Computed properties of ZrTi2Ag3Zn3In3 (Cmm2)

ZrTi2Ag3Zn3In3 was modelled from TiAgZnIn (P4mm) by replacing 33.3% of the Ti by Zr in an ordered pattern.

The geometry is from PBEsol (420 eV cutoff) under symmetry constraints. Values from the hybrid HSE06, the machine-learned potential MACE-MPA-0 and r2SCAN follow a separate relaxation.

Computing times, on virtual CPUs of a shared AMD EPYC server
Method | k-points | One run
PBEsol | 7×7×4 | 1.7 min on 1 CPU
r2SCAN | 7×7×4 | 1.7 min on 1 CPU
HSE06 | 7×7×4 | 2.2 min on 8 CPUs
MACE-MPA-0 | n/a | under 1 s on 1 CPU
PBEsol+DMFT (w2dynamics) | 8×8×4 | not given
One run is the wall time to compute the 12-atom cell from scratch, at fixed geometry with those k-points, plus any analysis of its bands, orbitals and charges, which differs between methods. DMFT's k-points and times are for primitive cells, which can have fewer atoms, and one run covers its bands and all the iterations of its loop.

HSE06 tends to make a metal's bands too wide and its moments too large, so a GGA is often nearer to measurement. The density of states is a broadened average over interpolated bands, and can be 20% or more from the value at the Fermi level itself.

The crystal is orthorhombic, Cmm2 (No. 35), with a = 4.250 Å, b = 12.792 Å, c = 7.668 Å. Its sites are Zr 2a (0, 0, 0.000); Ti 4e (0, 0.3302, 0.999); Zn 4e (0, 0.1702, 0.769), 2b (0, 1/2, 0.767); Ag 2a (0, 0, 0.554), 4e (0, 0.3340, 0.552); In 4e (0, 0.1685, 0.280), 2b (0, 1/2, 0.284).

Property | PBEsol | HSE06 | MACE-MPA-0 | r2SCAN
Formation energy (eV/atom) | −0.164 | −0.155 | −0.118 | −0.163
Volume per atom (Å³) | 17.37 | 18.08 | 18.23 | 17.84
Bulk modulus (GPa) | 107 | n/a | 83 | 101
Density of states within 0.4 eV of E_F (states/eV per atom) | 0.54 | 0.40 | n/a | 0.51
Shear modulus (GPa) | 43 | n/a | 29 | 41
Debye temperature from elasticity (K) | 292 | n/a | 243 | 287

It has no band gap in PBEsol. It has none in HSE06 either. Dynamical mean-field theory (PBEsol+DMFT in w2dynamics; U = 3.7 eV and J = 0.57 eV on Ti d) describes the paramagnet at 600 K. Such results depend on U and J. The paramagnet is a Fermi liquid. It has a mass enhancement of 1.3 and no large unscreened d moment.

At 0 K, PBEsol finds no imaginary vibration at the zone centre. Its PBEsol energy of mixing from TiAgZnIn and ZrAgZnIn in the P4mm structure is +3 meV/atom.